Computed properties of SrCa2TeO6 (R-3)

The starting structure is a calculated one from the Open Quantum Materials Database.

How was it computed?
Structure relaxed by r2SCAN in our DFT code. Also run on that structure: G0W0@HSE06 (VASP). Relaxed separately: PBEsol (our DFT code).

Computing times, on virtual CPUs of a shared AMD EPYC server
Method | k-points | One run
r2SCAN (our DFT code) | 6×6×6 | 50 s on 1 CPU
PBEsol (our DFT code) | 6×6×6 | 25 s on 1 CPU
r2SCAN+D4 (our DFT code) | 6×6×6 | 88 s on 1 CPU
DD-r2SCANH (our DFT code) | 3×3×3 | 51 s on 1 CPU
HSE06 (our DFT code) | 3×3×3 | 35 s on 1 CPU
G0W0@HSE06 (VASP) | 3×3×3 | not given
QSGW (VASP) | 2×2×2 | not given
G0W0+BSE (VASP) | 5×5×5 | not given
One run is the wall time to compute the 10-atom cell from scratch, at fixed geometry with those k-points, plus any analysis of its bands, orbitals and charges, which differs between methods. One run of DD-r2SCANH (our DFT code) leaves out the run for its permittivity. Semilocal runs correct the energies, forces and stresses of HSE06 (our DFT code) for a coarse k-mesh, and a single run's time leaves them out. The time of a method with +BSE in its name includes its semilocal bands and screening, but not the run whose gap it borrows.

The G0W0@HSE06 k-mesh misses a band edge, which was reached by a step of 0.08 eV along the r2SCAN bands. Spin-orbit coupling is left out of the properties listed below, though the crystal holds Te.

Where are the atoms?
The crystal is trigonal (R-3). Its primitive cell in POSCAR format:
SrCa2TeO6
1.0
2.9616 1.7099 4.702
-2.9616 1.7099 4.702
0 -3.4198 4.702
O Ca Sr Te
6 2 1 1
Direct
0.5988 0.8351 0.3106
0.4012 0.1649 0.6894
0.3106 0.5988 0.8351
0.6894 0.4012 0.1649
0.8351 0.3106 0.5988
0.1649 0.6894 0.4012
0.2769 0.2769 0.2769
0.7231 0.7231 0.7231
0 0 0
0.5 0.5 0.5

Sr has 6 O at 2.46 Å; Ca has 6 O at 2.32 to 2.53 Å; Te has 6 O at 1.93 Å.

What is known of its stability?
At 0 K, r2SCAN finds no imaginary vibration at the zone centre.

What does the calculation predict?
Property | r2SCAN | G0W0@HSE06 | PBEsol
Band gap (eV) | 4.12 | 6.43 | 3.31
Formation energy (eV/atom) | −2.534 | n/a | −2.399
Volume per atom (Å³) | 14.29 | n/a | 14.18
Mean static permittivity | 11.3 | n/a | 12.0
Bulk modulus (GPa) | n/a | n/a | 105
Harmonic-mean electron mass (m_e) | 0.495 | n/a | 0.496

In r2SCAN the gap is indirect; the valence edge is mainly O p. QSGW tends to overestimate gaps. The self-consistent QSGW in the program VASP gives a band gap of 7.07 eV. Excitons were added by the Bethe-Salpeter equation (G0W0+BSE, in VASP), on r2SCAN bands moved rigidly to the gap of G0W0@HSE06. In tests, such excitons' binding energies lay 10 to 90% above those of published calculations. The ions are held still. In a polar crystal their screening weakens the real binding, at times severalfold if it is well under 1 eV. The equation's k-mesh and limited bands can put its refractive index 5% off, or 10% near the absorption edge. Too narrow a borrowed gap puts the excitons too low by as much, and an index too high. In G0W0+BSE, the lowest direct exciton's binding energy is 1.61 eV, the lowest bright exciton's energy is 6.04 eV and the mean refractive index at 589 nm is 1.80. The binding energy counts from the smallest direct gap, and that exciton is dark or weak. The cohesive energies that follow leave out zero-point motion and spin-orbit coupling. Auxiliary-field quantum Monte Carlo (AFQMC, in our DFT code with VASP) gives a cohesive energy of 4.96 ± 0.08 eV/atom at the r2SCAN geometry, while PBEsol gives 5.33, r2SCAN gives 5.07, Hartree-Fock gives 2.91 and the RPA on Hartree-Fock's orbitals gives 4.56.